Relaxed structures: LiBi

The amount of Zn in LiBi was varied, by putting it in place of one Li atom in cells of 32, 16 and 8 atoms. In each cell the atoms and the lattice relaxed.

Zn substituting for Li in LiBi (P4/mmm), 6.25% Zn, relaxed in r2SCAN (VASP):
{"group": "I4/mmm", "cell": {"a": 9.512, "c": 16.733}, "sites": [["Bi", "16n", 0, 0.2489, 0.3792], ["Bi", "16n", 0, 0.251, 0.1276], ["Li", "2a", 0, 0, 0], ["Li", "4c", 0, 0.5, 0], ["Li", "4d", 0, 0.5, 0.25], ["Li", "4e", 0, 0, 0.2515], ["Li", "8f", 0.25, 0.25, 0.25], ["Li", "8h", 0.2433, 0.2433, 0], ["Zn", "2b", 0, 0, 0.5]]}

Zn substituting for Li in LiBi (P4/mmm), 6.25% Zn, relaxed in PBEsol (GPAW):
{"group": "I4/mmm", "cell": {"a": 9.47, "c": 16.483}, "sites": [["Bi", "16n", 0, 0.2488, 0.3787], ["Bi", "16n", 0, 0.2511, 0.1272], ["Li", "2a", 0, 0, 0], ["Li", "4c", 0, 0.5, 0], ["Li", "4d", 0, 0.5, 0.25], ["Li", "4e", 0, 0, 0.2511], ["Li", "8f", 0.25, 0.25, 0.25], ["Li", "8h", 0.2458, 0.2458, 0], ["Zn", "2b", 0, 0, 0.5]]}

Zn substituting for Li in LiBi (P4/mmm), 6.25% Zn, relaxed in vdW-DF-C09 (SIESTA):
{"group": "I4/mmm", "cell": {"a": 9.558, "c": 16.529}, "sites": [["Bi", "16n", 0, 0.2492, 0.3777], ["Bi", "16n", 0, 0.2514, 0.1271], ["Li", "2a", 0, 0, 0], ["Li", "4c", 0, 0.5, 0], ["Li", "4d", 0, 0.5, 0.25], ["Li", "4e", 0, 0, 0.2509], ["Li", "8f", 0.25, 0.25, 0.25], ["Li", "8h", 0.2464, 0.2464, 0], ["Zn", "2b", 0, 0, 0.5]]}

Zn substituting for Li in LiBi (P4/mmm), 12.5% Zn, relaxed in r2SCAN (VASP):
{"group": "I4/mmm", "cell": {"a": 9.453, "c": 8.539}, "sites": [["Bi", "16n", 0, 0.2513, 0.2439], ["Li", "2b", 0, 0, 0.5], ["Li", "4c", 0, 0.5, 0], ["Li", "8h", 0.2498, 0.2498, 0.5], ["Zn", "2a", 0, 0, 0]]}

Zn substituting for Li in LiBi (P4/mmm), 12.5% Zn, relaxed in PBEsol (GPAW):
{"group": "I4/mmm", "cell": {"a": 9.437, "c": 8.332}, "sites": [["Bi", "16n", 0, 0.2507, 0.2428], ["Li", "2b", 0, 0, 0.5], ["Li", "4c", 0, 0.5, 0], ["Li", "8h", 0.2476, 0.2476, 0.5], ["Zn", "2a", 0, 0, 0]]}

Zn substituting for Li in LiBi (P4/mmm), 12.5% Zn, relaxed in vdW-DF-C09 (SIESTA):
{"group": "I4/mmm", "cell": {"a": 9.528, "c": 8.339}, "sites": [["Bi", "16n", 0, 0.251, 0.2449], ["Li", "2b", 0, 0, 0.5], ["Li", "4c", 0, 0.5, 0], ["Li", "8h", 0.249, 0.249, 0.5], ["Zn", "2a", 0, 0, 0]]}

Zn substituting for Li in LiBi (P4/mmm), 25% Zn, relaxed in r2SCAN (VASP) (doubtful):
{"group": "I4/mmm", "cell": {"a": 6.758, "c": 8.304}, "sites": [["Bi", "8f", 0.25, 0.25, 0.25], ["Li", "2b", 0, 0, 0.5], ["Li", "4c", 0, 0.5, 0], ["Zn", "2a", 0, 0, 0]]}

Zn substituting for Li in LiBi (P4/mmm), 25% Zn, relaxed in PBEsol (GPAW):
{"group": "I4/mmm", "cell": {"a": 6.711, "c": 8.187}, "sites": [["Bi", "8f", 0.25, 0.25, 0.25], ["Li", "2b", 0, 0, 0.5], ["Li", "4c", 0, 0.5, 0], ["Zn", "2a", 0, 0, 0]]}

Zn substituting for Li in LiBi (P4/mmm), 25% Zn, relaxed in vdW-DF-C09 (SIESTA):
{"group": "I4/mmm", "cell": {"a": 6.76, "c": 8.246}, "sites": [["Bi", "8f", 0.25, 0.25, 0.25], ["Li", "2b", 0, 0, 0.5], ["Li", "4c", 0, 0.5, 0], ["Zn", "2a", 0, 0, 0]]}
